Relaxed structures: SnGe2O6

In SnGe2O6, every Sn atom was replaced by Ti, Zr, Hf or W. Each began in the structure of SnGe2O6, and the atoms and the lattice relaxed within its symmetry.

SnGe2O6 (C222), unstable to distortion according to a learned potential, relaxed in PBE (VASP):
{"group": "C222", "cell": {"a": 5.533, "b": 9.891, "c": 6.177}, "sites": [["Ge", "4k", 0.25, 0.25, 0.1619], ["O", "4g", 0, 0.2111, 0], ["O", "8l", 0.2228, 0.3959, 0.3213], ["Sn", "2c", 0, 0.5, 0.5]]}

TiGe2O6 (C222), unstable to distortion according to a learned potential, relaxed in PBE (VASP):
{"group": "C222", "cell": {"a": 5.454, "b": 9.81, "c": 6.091}, "sites": [["Ge", "4k", 0.25, 0.25, 0.1607], ["O", "4g", 0, 0.1969, 0], ["O", "8l", 0.1869, 0.3918, 0.3266], ["Ti", "2c", 0, 0.5, 0.5]]}

ZrGe2O6 (C222), unstable to distortion according to a learned potential, relaxed in PBE (VASP):
{"group": "C222", "cell": {"a": 5.493, "b": 10.305, "c": 6.289}, "sites": [["Ge", "4k", 0.25, 0.25, 0.1566], ["O", "4g", 0, 0.2021, 0], ["O", "8l", 0.1911, 0.3856, 0.3164], ["Zr", "2c", 0, 0.5, 0.5]]}

WGe2O6 (C222), unstable to distortion according to a learned potential, relaxed in PBE (VASP):
{"group": "C222", "cell": {"a": 5.698, "b": 11.831, "c": 5.504}, "sites": [["Ge", "4k", 0.25, 0.25, 0.1841], ["O", "4g", 0, 0.2181, 0], ["O", "8l", 0.1808, 0.4098, 0.3135], ["W", "2c", 0, 0.5, 0.5]]}
